Relaxed structures: SnTe

In SnTe, one Sn atom in 16 was replaced by Ge, Pb or Bi. All runs used one cell of 32 atoms, in which the atoms and the lattice relaxed.

Ge substituting for Sn in SnTe (Fm-3m), 1 in 16, relaxed in r2SCAN (our DFT code) (doubtful: the cells may differ in a second way, such as a distortion that only some of them made, so their differences needn't come from the stated change):
{"group": "R3m", "cell": {"a": 17.893, "c": 11.303}, "sites": [["Ge", "3a", 0, 0, 0.9738], ["Sn", "9b", 0.002, 0.501, 0.9873], ["Sn", "9b", 0.0837, 0.1675, 0.656], ["Sn", "9b", 0.1665, 0.0833, 0.3243], ["Sn", "18c", 0.0006, 0.2489, 0.9909], ["Te", "3a", 0, 0, 0.5113], ["Te", "9b", 0.0002, 0.5001, 0.512], ["Te", "9b", 0.0829, 0.1659, 0.1785], ["Te", "9b", 0.1595, 0.0797, 0.8488], ["Te", "18c", 0.0005, 0.2512, 0.5113]]}

Ge substituting for Sn in SnTe (Fm-3m), 1 in 16, relaxed in PBE (our DFT code) (doubtful: the cells may differ in a second way, such as a distortion that only some of them made, so their differences needn't come from the stated change):
{"group": "R3m", "cell": {"a": 18.042, "c": 11.221}, "sites": [["Ge", "3a", 0, 0, 0.9774], ["Sn", "9b", 0.0026, 0.5013, 0.9891], ["Sn", "9b", 0.0836, 0.1672, 0.66], ["Sn", "9b", 0.1665, 0.0832, 0.3276], ["Sn", "18c", 0.0004, 0.249, 0.9945], ["Te", "3a", 0, 0, 0.5082], ["Te", "9b", 0.0001, 0.5001, 0.5085], ["Te", "9b", 0.0825, 0.1651, 0.1741], ["Te", "9b", 0.1596, 0.0798, 0.8464], ["Te", "18c", 0.0004, 0.2509, 0.5082]]}

Pb substituting for Sn in SnTe (Fm-3m), 1 in 16, relaxed in r2SCAN (our DFT code):
{"group": "Im-3m", "cell": {"a": 12.763}, "sites": [["Pb", "2a", 0, 0, 0], ["Sn", "6b", 0, 0, 0.5], ["Sn", "24h", 0, 0.2502, 0.2502], ["Te", "8c", 0.25, 0.25, 0.25], ["Te", "12d", 0, 0.25, 0.5], ["Te", "12e", 0, 0, 0.2529]]}

Pb substituting for Sn in SnTe (Fm-3m), 1 in 16, relaxed in PBE (our DFT code):
{"group": "Im-3m", "cell": {"a": 12.841}, "sites": [["Pb", "2a", 0, 0, 0], ["Sn", "6b", 0, 0, 0.5], ["Sn", "24h", 0, 0.2502, 0.2502], ["Te", "8c", 0.25, 0.25, 0.25], ["Te", "12d", 0, 0.25, 0.5], ["Te", "12e", 0, 0, 0.2529]]}

Bi substituting for Sn in SnTe (Fm-3m), 1 in 16, relaxed in r2SCAN (our DFT code):
{"group": "Im-3m", "cell": {"a": 12.753}, "sites": [["Bi", "2a", 0, 0, 0], ["Sn", "6b", 0, 0, 0.5], ["Sn", "24h", 0, 0.2506, 0.2506], ["Te", "8c", 0.25, 0.25, 0.25], ["Te", "12d", 0, 0.25, 0.5], ["Te", "12e", 0, 0, 0.2515]]}

Bi substituting for Sn in SnTe (Fm-3m), 1 in 16, relaxed in PBE (our DFT code):
{"group": "Im-3m", "cell": {"a": 12.835}, "sites": [["Bi", "2a", 0, 0, 0], ["Sn", "6b", 0, 0, 0.5], ["Sn", "24h", 0, 0.2507, 0.2507], ["Te", "8c", 0.25, 0.25, 0.25], ["Te", "12d", 0, 0.25, 0.5], ["Te", "12e", 0, 0, 0.251]]}

Bi substituting for Sn in SnTe (Fm-3m), 1 in 16, relaxed in AM05 (VASP):
{"group": "Im-3m", "cell": {"a": 12.619}, "sites": [["Bi", "2a", 0, 0, 0], ["Sn", "6b", 0, 0, 0.5], ["Sn", "24h", 0, 0.2506, 0.2506], ["Te", "8c", 0.25, 0.25, 0.25], ["Te", "12d", 0, 0.25, 0.5], ["Te", "12e", 0, 0, 0.2516]]}
